Relaxed structures: H5NBr2

Hydrostatic pressure was applied to H5NBr2. The atoms and the lattice relaxed at each pressure.

H5NBr2 (Imm2), relaxed in vdW-DF3-opt2 (Quantum ESPRESSO):
{"group": "Imm2", "cell": {"a": 5.81, "b": 6.04, "c": 7.169}, "sites": [["Br", "2a", 0, 0, 0.2516], ["Br", "2a", 0, 0, 0.756], ["H", "2a", 0, 0, 0.0385], ["H", "4c", 0.1477, 0.5, 0.0828], ["H", "4d", 0, 0.3587, 0.9131], ["N", "2b", 0, 0.5, 0.9982]]}

H5NBr2 (Imm2), relaxed in LDA (CP2K):
{"group": "Imm2", "cell": {"a": 5.659, "b": 5.911, "c": 6.979}, "sites": [["Br", "2a", 0, 0, 0.254], ["Br", "2a", 0, 0, 0.7579], ["H", "2a", 0, 0, 0.0302], ["H", "4c", 0.1512, 0.5, 0.086], ["H", "4d", 0, 0.3565, 0.9114], ["N", "2b", 0, 0.5, 0.9991]]}

H5NBr2 (Imm2), at 2 GPa, relaxed in HSE06+D3 (VASP):
{"group": "Imm2", "cell": {"a": 5.644, "b": 5.801, "c": 7.01}, "sites": [["Br", "2a", 0, 0, 0.2477], ["Br", "2a", 0, 0, 0.7448], ["H", "2a", 0, 0, 0.9566], ["H", "4c", 0.149, 0.5, 0.9178], ["H", "4d", 0, 0.3561, 0.0883], ["N", "2b", 0, 0.5, 0.0026]]}

H5NBr2 (Imm2), at 2 GPa, relaxed in rVV10 (our DFT code):
{"group": "Imm2", "cell": {"a": 5.645, "b": 5.747, "c": 7.036}, "sites": [["Br", "2a", 0, 0, 0.2588], ["Br", "2a", 0, 0, 0.7496], ["H", "2a", 0, 0, 0.0447], ["H", "4c", 0.1505, 0.5, 0.0825], ["H", "4d", 0, 0.3534, 0.9105], ["N", "2b", 0, 0.5, 0.997]]}

H5NBr2 (Imm2), at 2 GPa, relaxed in r2SCAN+D3(BJ) (our DFT code):
{"group": "Imm2", "cell": {"a": 5.609, "b": 5.763, "c": 6.993}, "sites": [["Br", "2a", 0, 0, 0.2547], ["Br", "2a", 0, 0, 0.7536], ["H", "2a", 0, 0, 0.0398], ["H", "4c", 0.1499, 0.5, 0.083], ["H", "4d", 0, 0.3552, 0.912], ["N", "2b", 0, 0.5, 0.998]]}

H5NBr2 (Imm2), at 2 GPa, relaxed in LDA (CP2K):
{"group": "Imm2", "cell": {"a": 5.498, "b": 5.668, "c": 6.857}, "sites": [["Br", "2a", 0, 0, 0.245], ["Br", "2a", 0, 0, 0.7419], ["H", "2a", 0, 0, 0.9682], ["H", "4c", 0.1552, 0.5, 0.9127], ["H", "4d", 0, 0.351, 0.0911], ["N", "2b", 0, 0.5, 0.0012]]}

H5NBr2 (Imm2), at 4 GPa, relaxed in HSE06+D3 (VASP):
{"group": "Imm2", "cell": {"a": 5.516, "b": 5.598, "c": 6.883}, "sites": [["Br", "2a", 0, 0, 0.2506], ["Br", "2a", 0, 0, 0.7412], ["H", "2a", 0, 0, 0.9563], ["H", "4c", 0.1522, 0.5, 0.9163], ["H", "4d", 0, 0.3513, 0.0903], ["N", "2b", 0, 0.5, 0.0027]]}

H5NBr2 (Imm2), at 4 GPa, relaxed in rVV10 (our DFT code):
{"group": "Imm2", "cell": {"a": 5.526, "b": 5.564, "c": 6.931}, "sites": [["Br", "2a", 0, 0, 0.2612], ["Br", "2a", 0, 0, 0.7471], ["H", "2a", 0, 0, 0.0443], ["H", "4c", 0.1534, 0.5, 0.084], ["H", "4d", 0, 0.3491, 0.9091], ["N", "2b", 0, 0.5, 0.9973]]}

H5NBr2 (Imm2), at 4 GPa, relaxed in r2SCAN+D3(BJ) (our DFT code):
{"group": "Imm2", "cell": {"a": 5.483, "b": 5.575, "c": 6.882}, "sites": [["Br", "2a", 0, 0, 0.2577], ["Br", "2a", 0, 0, 0.7509], ["H", "2a", 0, 0, 0.04], ["H", "4c", 0.1531, 0.5, 0.0845], ["H", "4d", 0, 0.3508, 0.9103], ["N", "2b", 0, 0.5, 0.998]]}

H5NBr2 (Imm2), at 4 GPa, relaxed in LDA (CP2K):
{"group": "Imm2", "cell": {"a": 5.388, "b": 5.505, "c": 6.772}, "sites": [["Br", "2a", 0, 0, 0.2473], ["Br", "2a", 0, 0, 0.7396], ["H", "2a", 0, 0, 0.9677], ["H", "4c", 0.158, 0.5, 0.9115], ["H", "4d", 0, 0.3473, 0.0926], ["N", "2b", 0, 0.5, 0.0012]]}

H5NBr2 (Imm2), at 6 GPa, relaxed in HSE06+D3 (VASP):
{"group": "Imm2", "cell": {"a": 5.422, "b": 5.449, "c": 6.791}, "sites": [["Br", "2a", 0, 0, 0.261], ["Br", "2a", 0, 0, 0.747], ["H", "2a", 0, 0, 0.0434], ["H", "4c", 0.1546, 0.5, 0.0851], ["H", "4d", 0, 0.3478, 0.9085], ["N", "2b", 0, 0.5, 0.9976]]}

H5NBr2 (Imm2), at 6 GPa, relaxed in rVV10 (our DFT code):
{"group": "Imm2", "cell": {"a": 5.426, "b": 5.437, "c": 6.85}, "sites": [["Br", "2a", 0, 0, 0.2363], ["Br", "2a", 0, 0, 0.7542], ["H", "2a", 0, 0, 0.4553], ["H", "4c", 0.1541, 0.5, 0.091], ["H", "4d", 0, 0.3444, 0.9138], ["N", "2b", 0, 0.5, 0.0016]]}

H5NBr2 (Imm2), at 6 GPa, relaxed in r2SCAN+D3(BJ) (our DFT code):
{"group": "Imm2", "cell": {"a": 5.391, "b": 5.435, "c": 6.798}, "sites": [["Br", "2a", 0, 0, 0.2512], ["Br", "2a", 0, 0, 0.7403], ["H", "2a", 0, 0, 0.9601], ["H", "4c", 0.1554, 0.5, 0.9143], ["H", "4d", 0, 0.3475, 0.0909], ["N", "2b", 0, 0.5, 0.0018]]}

H5NBr2 (Imm2), at 6 GPa, relaxed in vdW-DF3-opt2 (Quantum ESPRESSO):
{"group": "Imm2", "cell": {"a": 5.409, "b": 5.414, "c": 6.8}, "sites": [["Br", "2a", 0, 0, 0.2622], ["Br", "2a", 0, 0, 0.7467], ["H", "2a", 0, 0, 0.0399], ["H", "4c", 0.1577, 0.5, 0.0874], ["H", "4d", 0, 0.3443, 0.9072], ["N", "2b", 0, 0.5, 0.9982]]}

H5NBr2 (Imm2), at 6 GPa, relaxed in LDA (CP2K):
{"group": "Imm2", "cell": {"a": 5.305, "b": 5.38, "c": 6.704}, "sites": [["Br", "2a", 0, 0, 0.262], ["Br", "2a", 0, 0, 0.7509], ["H", "2a", 0, 0, 0.0324], ["H", "4c", 0.1601, 0.5, 0.0896], ["H", "4d", 0, 0.3444, 0.9063], ["N", "2b", 0, 0.5, 0.999]]}
